Relaxed structures: ZrSnSSe3

In ZrSnSSe3, one Sn atom in 4 was replaced by Al or Sb. All runs used one cell of 24 atoms, in which the atoms and the lattice relaxed.

ZrSnSSe3 (P3m1), relaxed in r2SCAN+D3(BJ) (VASP):
{"group": "P3m1", "cell": {"a": 3.775, "c": 12.256}, "sites": [["S", "1a", 0, 0, 0.3805], ["Se", "1a", 0, 0, 0.8721], ["Se", "1c", "2/3", "1/3", 0.1315], ["Se", "1c", "2/3", "1/3", 0.6223], ["Sn", "1b", "1/3", "2/3", 0.0018], ["Zr", "1b", "1/3", "2/3", 0.4918]]}

ZrSnSSe3 (P3m1), relaxed in rev-vdW-DF2 (VASP):
{"group": "P3m1", "cell": {"a": 3.782, "c": 12.175}, "sites": [["S", "1a", 0, 0, 0.6205], ["Se", "1a", 0, 0, 0.1322], ["Se", "1c", "2/3", "1/3", 0.3752], ["Se", "1c", "2/3", "1/3", 0.8654], ["Sn", "1b", "1/3", "2/3", 0.9987], ["Zr", "1b", "1/3", "2/3", 0.5081]]}

Al substituting for Sn in ZrSnSSe3 (P3m1), 1 in 4, relaxed in r2SCAN+D3(BJ) (VASP):
{"group": "P3m1", "cell": {"a": 7.453, "c": 12.311}, "sites": [["Al", "1a", 0, 0, 0.002], ["S", "1b", "1/3", "2/3", 0.3791], ["S", "3d", 0.3331, 0.1666, 0.379], ["Se", "1b", "1/3", "2/3", 0.8693], ["Se", "1c", "2/3", "1/3", 0.1345], ["Se", "1c", "2/3", "1/3", 0.6234], ["Se", "3d", 0.1599, 0.3198, 0.1281], ["Se", "3d", 0.1666, 0.3331, 0.6235], ["Se", "3d", 0.3199, 0.1599, 0.8757], ["Sn", "3d", 0, 0.5, 0.002], ["Zr", "1a", 0, 0, 0.4917], ["Zr", "3d", 0.5, 0, 0.4917]]}

Al substituting for Sn in ZrSnSSe3 (P3m1), 1 in 4, relaxed in rev-vdW-DF2 (VASP):
{"group": "P3m1", "cell": {"a": 7.458, "c": 12.257}, "sites": [["Al", "1a", 0, 0, 0.0015], ["S", "1b", "1/3", "2/3", 0.3781], ["S", "3d", 0.3331, 0.1665, 0.3781], ["Se", "1b", "1/3", "2/3", 0.8652], ["Se", "1c", "2/3", "1/3", 0.1375], ["Se", "1c", "2/3", "1/3", 0.6259], ["Se", "3d", 0.159, 0.3181, 0.1309], ["Se", "3d", 0.1666, 0.3331, 0.6259], ["Se", "3d", 0.3184, 0.1592, 0.8718], ["Sn", "3d", 0, 0.5, 0.0015], ["Zr", "1a", 0, 0, 0.4919], ["Zr", "3d", 0.5, 0.0001, 0.4918]]}

Sb substituting for Sn in ZrSnSSe3 (P3m1), 1 in 4, relaxed in r2SCAN+D3(BJ) (VASP):
{"group": "P3m1", "cell": {"a": 7.551, "c": 12.297}, "sites": [["S", "1b", "1/3", "2/3", 0.3809], ["S", "3d", 0.3333, 0.1666, 0.3806], ["Sb", "1a", 0, 0, 0.0019], ["Se", "1b", "1/3", "2/3", 0.8729], ["Se", "1c", "2/3", "1/3", 0.1309], ["Se", "1c", "2/3", "1/3", 0.6215], ["Se", "3d", 0.1667, 0.3334, 0.6219], ["Se", "3d", 0.1694, 0.3389, 0.1331], ["Se", "3d", 0.3389, 0.1694, 0.8708], ["Sn", "3d", 0, 0.5, 0.0019], ["Zr", "1a", 0, 0, 0.4918], ["Zr", "3d", 0.5, 0, 0.4918]]}

Sb substituting for Sn in ZrSnSSe3 (P3m1), 1 in 4, relaxed in rev-vdW-DF2 (VASP):
{"group": "P3m1", "cell": {"a": 7.563, "c": 12.227}, "sites": [["S", "1b", "1/3", "2/3", 0.3799], ["S", "3d", 0.3332, 0.1666, 0.3796], ["Sb", "1a", 0, 0, 0.0015], ["Se", "1b", "1/3", "2/3", 0.8689], ["Se", "1c", "2/3", "1/3", 0.134], ["Se", "1c", "2/3", "1/3", 0.6238], ["Se", "3d", 0.1667, 0.3335, 0.6243], ["Se", "3d", 0.1694, 0.3388, 0.1363], ["Se", "3d", 0.3387, 0.1694, 0.8666], ["Sn", "3d", 0, 0.5, 0.0015], ["Zr", "1a", 0, 0, 0.492], ["Zr", "3d", 0.5, 0, 0.4918]]}
